Relaxed structures: SnO2

In strained SnO2, one Sn atom in 8 (site 2 of 2) was replaced by In, Sb or Bi. All runs used one cell of 24 atoms, in which the atoms and the lattice normal to the strained plane relaxed.

SnO2 (Cmmm), under +1% of biaxial strain in the (110) plane, relaxed in PBEsol (our DFT code):
{"group": "Cmmm", "cell": {"a": 6.724, "b": 6.801, "c": 3.238}, "sites": [["O", "4g", 0.1931, 0.5, 0], ["O", "4j", 0, 0.1934, 0.5], ["Sn", "2a", 0, 0, 0], ["Sn", "2c", 0, 0.5, 0.5]]}

SnO2 (Cmmm), under +1% of biaxial strain in the (110) plane, relaxed in LDA (SIESTA):
{"group": "Cmmm", "cell": {"a": 6.723, "b": 6.801, "c": 3.238}, "sites": [["O", "4g", 0.1927, 0.5, 0], ["O", "4j", 0, 0.193, 0.5], ["Sn", "2a", 0, 0, 0], ["Sn", "2c", 0, 0.5, 0.5]]}

Sb substituting for Sn (site 2 of 2) in SnO2 (Cmmm), under +1% of biaxial strain in the (110) plane, 1 in 8, relaxed in PBEsol (our DFT code):
{"group": "Immm", "cell": {"a": 6.76, "b": 6.801, "c": 12.952}, "sites": [["O", "4e", 0.1971, 0.5, 0.5], ["O", "4f", 0.1937, 0.5, 0], ["O", "8l", 0, 0.1908, 0.1226], ["O", "8l", 0, 0.1948, 0.3754], ["O", "8m", 0.1938, 0.5, 0.2491], ["Sb", "2a", 0, 0, 0], ["Sn", "2c", 0, 0, 0.5], ["Sn", "4i", 0, 0, 0.2516], ["Sn", "4j", 0, 0.5, 0.1242], ["Sn", "4j", 0, 0.5, 0.3737]]}

Sb substituting for Sn (site 2 of 2) in SnO2 (Cmmm), under +1% of biaxial strain in the (110) plane, 1 in 8, relaxed in LDA (SIESTA):
{"group": "Immm", "cell": {"a": 6.765, "b": 6.801, "c": 12.952}, "sites": [["O", "4e", 0.1948, 0.5, 0.5], ["O", "4f", 0.1931, 0.5, 0], ["O", "8l", 0, 0.1914, 0.124], ["O", "8l", 0, 0.1942, 0.3756], ["O", "8m", 0.1935, 0.5, 0.2493], ["Sb", "2a", 0, 0, 0], ["Sn", "2c", 0, 0, 0.5], ["Sn", "4i", 0, 0, 0.2518], ["Sn", "4j", 0, 0.5, 0.1245], ["Sn", "4j", 0, 0.5, 0.3737]]}

Bi substituting for Sn (site 2 of 2) in SnO2 (Cmmm), under +1% of biaxial strain in the (110) plane, 1 in 8, relaxed in PBEsol (our DFT code):
{"group": "Immm", "cell": {"a": 6.801, "b": 6.826, "c": 12.952}, "sites": [["Bi", "2a", 0, 0, 0], ["O", "4g", 0, 0.3158, 0], ["O", "4h", 0, 0.3081, 0.5], ["O", "8l", 0, 0.3055, 0.2496], ["O", "8m", 0.1937, 0, 0.3766], ["O", "8m", 0.1988, 0, 0.1331], ["Sn", "2c", 0, 0, 0.5], ["Sn", "4i", 0, 0, 0.2539], ["Sn", "4j", 0, 0.5, 0.1272], ["Sn", "4j", 0, 0.5, 0.374]]}

Bi substituting for Sn (site 2 of 2) in SnO2 (Cmmm), under +1% of biaxial strain in the (110) plane, 1 in 8, relaxed in LDA (SIESTA):
{"group": "Immm", "cell": {"a": 6.801, "b": 6.829, "c": 12.952}, "sites": [["Bi", "2a", 0, 0, 0], ["O", "4g", 0, 0.3171, 0], ["O", "4h", 0, 0.3085, 0.5], ["O", "8l", 0, 0.3058, 0.2498], ["O", "8m", 0.1934, 0, 0.3767], ["O", "8m", 0.1988, 0, 0.1337], ["Sn", "2c", 0, 0, 0.5], ["Sn", "4i", 0, 0, 0.2541], ["Sn", "4j", 0, 0.5, 0.1274], ["Sn", "4j", 0, 0.5, 0.3741]]}
